Relaxed structures: IrSbTe

In IrSbTe, every Sb atom was replaced by P or As. Each began in the structure of IrSbTe, and the atoms and the lattice relaxed within its symmetry.

IrSbTe (P213), relaxed in r2SCAN (our DFT code):
{"group": "P2_13", "cell": {"a": 6.448}, "sites": [["Ir", "4a", 0.0021, 0.0021, 0.0021], ["Sb", "4a", 0.1268, 0.8732, 0.3732], ["Te", "4a", 0.1251, 0.6251, 0.8749]]}

IrSbTe (P213), relaxed in LDA (SIESTA):
{"group": "P2_13", "cell": {"a": 6.39}, "sites": [["Ir", "4a", 0.0021, 0.0021, 0.0021], ["Sb", "4a", 0.1279, 0.8721, 0.3721], ["Te", "4a", 0.1264, 0.6264, 0.8736]]}

IrPTe (P213), relaxed in PBEsol (our DFT code):
{"group": "P2_13", "cell": {"a": 6.023}, "sites": [["Ir", "4a", 0.0214, 0.0214, 0.0214], ["P", "4a", 0.1193, 0.8807, 0.3807], ["Te", "4a", 0.1219, 0.6219, 0.8781]]}

IrPTe (P213), relaxed in LDA (SIESTA):
{"group": "P2_13", "cell": {"a": 6.008}, "sites": [["Ir", "4a", 0.0241, 0.0241, 0.0241], ["P", "4a", 0.1196, 0.8804, 0.3804], ["Te", "4a", 0.1233, 0.6233, 0.8767]]}

IrAsTe (P213), relaxed in r2SCAN (our DFT code):
{"group": "P2_13", "cell": {"a": 6.204}, "sites": [["As", "4a", 0.1221, 0.8779, 0.3779], ["Ir", "4a", 0.0111, 0.0111, 0.0111], ["Te", "4a", 0.1216, 0.6216, 0.8784]]}

IrAsTe (P213), relaxed in LDA (SIESTA):
{"group": "P2_13", "cell": {"a": 6.155}, "sites": [["As", "4a", 0.1234, 0.8766, 0.3766], ["Ir", "4a", 0.0126, 0.0126, 0.0126], ["Te", "4a", 0.1237, 0.6237, 0.8763]]}

IrAsTe (P213), held on the lattice of IrSbTe, relaxed in r2SCAN (our DFT code):
{"group": "P2_13", "cell": {"a": 6.448}, "sites": [["As", "4a", 0.1216, 0.8784, 0.3784], ["Ir", "4a", 0.0109, 0.0109, 0.0109], ["Te", "4a", 0.1205, 0.6205, 0.8795]]}

IrAsTe (P213), held on the lattice of IrSbTe, relaxed in PBEsol (our DFT code):
{"group": "P2_13", "cell": {"a": 6.402}, "sites": [["As", "4a", 0.1227, 0.8773, 0.3773], ["Ir", "4a", 0.0112, 0.0112, 0.0112], ["Te", "4a", 0.1219, 0.6219, 0.8781]]}

IrAsTe (P213), held on the lattice of IrSbTe, relaxed in HSE06 (our DFT code):
{"group": "P2_13", "cell": {"a": 6.407}, "sites": [["As", "4a", 0.1214, 0.8786, 0.3786], ["Ir", "4a", 0.0103, 0.0103, 0.0103], ["Te", "4a", 0.12, 0.62, 0.88]]}

IrAsTe (P213), held on the lattice of IrSbTe, relaxed in LDA (SIESTA):
{"group": "P2_13", "cell": {"a": 6.39}, "sites": [["As", "4a", 0.1234, 0.8766, 0.3766], ["Ir", "4a", 0.0122, 0.0122, 0.0122], ["Te", "4a", 0.1229, 0.6229, 0.8771]]}
